Relaxed structures: Hf4N3

Biaxial strain was applied to Hf4N3 in the (001) plane. Positive strain is tensile. The atoms and the rest of the lattice relaxed, so that the only stress is the imposed one.

Hf4N3 (C2/m), relaxed in PBEsol (our DFT code):
{"group": "C2/m", "cell": {"a": 10.566, "b": 3.186, "c": 5.494, "beta": 100.61}, "sites": [["Hf", "4i", 0.126, 0.5, 0.8793], ["Hf", "4i", 0.1299, 0, 0.3703], ["N", "2a", 0, 0, 0], ["N", "4i", 0.2499, 0.5, 0.2464]]}

Hf4N3 (C2/m), relaxed in SG4 (VASP):
{"group": "C2/m", "cell": {"a": 10.546, "b": 3.179, "c": 5.484, "beta": 100.62}, "sites": [["Hf", "4i", 0.1261, 0.5, 0.8795], ["Hf", "4i", 0.1302, 0, 0.37], ["N", "2a", 0, 0, 0], ["N", "4i", 0.2499, 0, 0.7536]]}

Hf4N3 (C2/m), relaxed in r2SCAN+D3(BJ)-ATM (our DFT code):
{"group": "C2/m", "cell": {"a": 10.634, "b": 3.197, "c": 5.505, "beta": 100.87}, "sites": [["Hf", "4i", 0.1252, 0.5, 0.8759], ["Hf", "4i", 0.1296, 0, 0.3704], ["N", "2a", 0, 0, 0], ["N", "4i", 0.2498, 0.5, 0.2439]]}

Hf4N3 (C2/m), -1% biaxial strain in the (001) plane, relaxed in r2SCAN (our DFT code):
{"group": "C2/m", "cell": {"a": 10.549, "b": 3.171, "c": 5.554, "beta": 100.51}, "sites": [["Hf", "4i", 0.1259, 0.5, 0.8781], ["Hf", "4i", 0.1287, 0, 0.3715], ["N", "2a", 0, 0, 0], ["N", "4i", 0.2494, 0.5, 0.2448]]}

Hf4N3 (C2/m), -1% biaxial strain in the (001) plane, relaxed in PBEsol (our DFT code):
{"group": "C2/m", "cell": {"a": 10.46, "b": 3.154, "c": 5.533, "beta": 100.36}, "sites": [["Hf", "4i", 0.1267, 0.5, 0.8811], ["Hf", "4i", 0.1288, 0, 0.3714], ["N", "2a", 0, 0, 0], ["N", "4i", 0.2496, 0.5, 0.2475]]}

Hf4N3 (C2/m), -1% biaxial strain in the (001) plane, relaxed in SG4 (VASP):
{"group": "C2/m", "cell": {"a": 10.439, "b": 3.148, "c": 5.522, "beta": 100.39}, "sites": [["Hf", "4i", 0.1268, 0.5, 0.8812], ["Hf", "4i", 0.1291, 0, 0.3711], ["N", "2a", 0, 0, 0], ["N", "4i", 0.2498, 0.5, 0.2473]]}

Hf4N3 (C2/m), -1% biaxial strain in the (001) plane, relaxed in HSE06 (our DFT code):
{"group": "C2/m", "cell": {"a": 10.53, "b": 3.176, "c": 5.554, "beta": 100.58}, "sites": [["Hf", "4i", 0.1266, 0.5, 0.8798], ["Hf", "4i", 0.1295, 0, 0.3701], ["N", "2a", 0, 0, 0], ["N", "4i", 0.2498, 0, 0.7538]]}

Hf4N3 (C2/m), -2% biaxial strain in the (001) plane, relaxed in r2SCAN (our DFT code):
{"group": "C2/m", "cell": {"a": 10.443, "b": 3.139, "c": 5.594, "beta": 100.22}, "sites": [["Hf", "4i", 0.1266, 0.5, 0.8798], ["Hf", "4i", 0.1276, 0, 0.3726], ["N", "2a", 0, 0, 0], ["N", "4i", 0.2491, 0.5, 0.2457]]}

Hf4N3 (C2/m), -2% biaxial strain in the (001) plane, relaxed in PBEsol (our DFT code):
{"group": "C2/m", "cell": {"a": 10.354, "b": 3.122, "c": 5.574, "beta": 100.28}, "sites": [["Hf", "4i", 0.1272, 0.5, 0.8821], ["Hf", "4i", 0.1279, 0, 0.3721], ["N", "2a", 0, 0, 0], ["N", "4i", 0.2494, 0.5, 0.2482]]}

Hf4N3 (C2/m), -2% biaxial strain in the (001) plane, relaxed in SG4 (VASP):
{"group": "C2/m", "cell": {"a": 10.334, "b": 3.116, "c": 5.563, "beta": 100.27}, "sites": [["Hf", "4i", 0.1273, 0.5, 0.8824], ["Hf", "4i", 0.1281, 0, 0.3719], ["N", "2a", 0, 0, 0], ["N", "4i", 0.2495, 0.5, 0.2481]]}

Hf4N3 (C2/m), -2% biaxial strain in the (001) plane, relaxed in HSE06 (our DFT code):
{"group": "C2/m", "cell": {"a": 10.424, "b": 3.144, "c": 5.592, "beta": 100.35}, "sites": [["Hf", "4i", 0.1272, 0.5, 0.8811], ["Hf", "4i", 0.1286, 0, 0.3712], ["N", "2a", 0, 0, 0], ["N", "4i", 0.2498, 0.5, 0.2467]]}

Hf4N3 (C2/m), -3% biaxial strain in the (001) plane, relaxed in r2SCAN (our DFT code):
{"group": "C2/m", "cell": {"a": 10.336, "b": 3.107, "c": 5.639, "beta": 99.99}, "sites": [["Hf", "4i", 0.1266, 0, 0.3736], ["Hf", "4i", 0.1272, 0.5, 0.8812], ["N", "2a", 0, 0, 0], ["N", "4i", 0.2486, 0.5, 0.2465]]}

Hf4N3 (C2/m), -3% biaxial strain in the (001) plane, relaxed in PBEsol (our DFT code):
{"group": "C2/m", "cell": {"a": 10.249, "b": 3.09, "c": 5.618, "beta": 100.18}, "sites": [["Hf", "4i", 0.1269, 0, 0.373], ["Hf", "4i", 0.1278, 0.5, 0.8831], ["N", "2a", 0, 0, 0], ["N", "4i", 0.249, 0.5, 0.2489]]}

Hf4N3 (C2/m), -3% biaxial strain in the (001) plane, relaxed in SG4 (VASP):
{"group": "C2/m", "cell": {"a": 10.228, "b": 3.084, "c": 5.606, "beta": 100.19}, "sites": [["Hf", "4i", 0.1272, 0, 0.3728], ["Hf", "4i", 0.1278, 0.5, 0.8834], ["N", "2a", 0, 0, 0], ["N", "4i", 0.2492, 0.5, 0.2488]]}

Hf4N3 (C2/m), -3% biaxial strain in the (001) plane, relaxed in r2SCAN+D3(BJ)-ATM (our DFT code):
{"group": "C2/m", "cell": {"a": 10.315, "b": 3.101, "c": 5.627, "beta": 99.98}, "sites": [["Hf", "4i", 0.1264, 0, 0.3738], ["Hf", "4i", 0.1273, 0.5, 0.8812], ["N", "2a", 0, 0, 0], ["N", "4i", 0.2486, 0.5, 0.2467]]}

Hf4N3 (C2/m), -3% biaxial strain in the (001) plane, relaxed in HSE06 (our DFT code):
{"group": "C2/m", "cell": {"a": 10.317, "b": 3.111, "c": 5.635, "beta": 100.12}, "sites": [["Hf", "4i", 0.1276, 0, 0.3724], ["Hf", "4i", 0.1277, 0.5, 0.8823], ["N", "2a", 0, 0, 0], ["N", "4i", 0.2492, 0.5, 0.2472]]}

Hf4N3 (C2/m), -3% biaxial strain in the (001) plane, other dimensions held, relaxed in r2SCAN (our DFT code):
{"group": "C2/m", "cell": {"a": 10.337, "b": 3.107, "c": 5.511, "beta": 100.6}, "sites": [["Hf", "4i", 0.1262, 0.5, 0.8781], ["Hf", "4i", 0.127, 0, 0.3731], ["N", "2a", 0, 0, 0], ["N", "4i", 0.2489, 0.5, 0.2461]]}

Hf4N3 (C2/m), -3% biaxial strain in the (001) plane, other dimensions held, relaxed in PBEsol (our DFT code):
{"group": "C2/m", "cell": {"a": 10.249, "b": 3.09, "c": 5.489, "beta": 100.3}, "sites": [["Hf", "4i", 0.127, 0, 0.3732], ["Hf", "4i", 0.127, 0.5, 0.8808], ["N", "2a", 0, 0, 0], ["N", "4i", 0.249, 0.5, 0.2487]]}

Hf4N3 (C2/m), -3% biaxial strain in the (001) plane, other dimensions held, relaxed in SG4 (VASP):
{"group": "C2/m", "cell": {"a": 10.228, "b": 3.084, "c": 5.478, "beta": 100.28}, "sites": [["Hf", "4i", 0.1271, 0.5, 0.8811], ["Hf", "4i", 0.1272, 0, 0.373], ["N", "2a", 0, 0, 0], ["N", "4i", 0.2491, 0.5, 0.2487]]}

Hf4N3 (C2/m), -3% biaxial strain in the (001) plane, other dimensions held, relaxed in HSE06 (our DFT code):
{"group": "C2/m", "cell": {"a": 10.318, "b": 3.111, "c": 5.513, "beta": 100.65}, "sites": [["Hf", "4i", 0.1269, 0.5, 0.8795], ["Hf", "4i", 0.1278, 0, 0.3718], ["N", "2a", 0, 0, 0], ["N", "4i", 0.2496, 0.5, 0.2472]]}
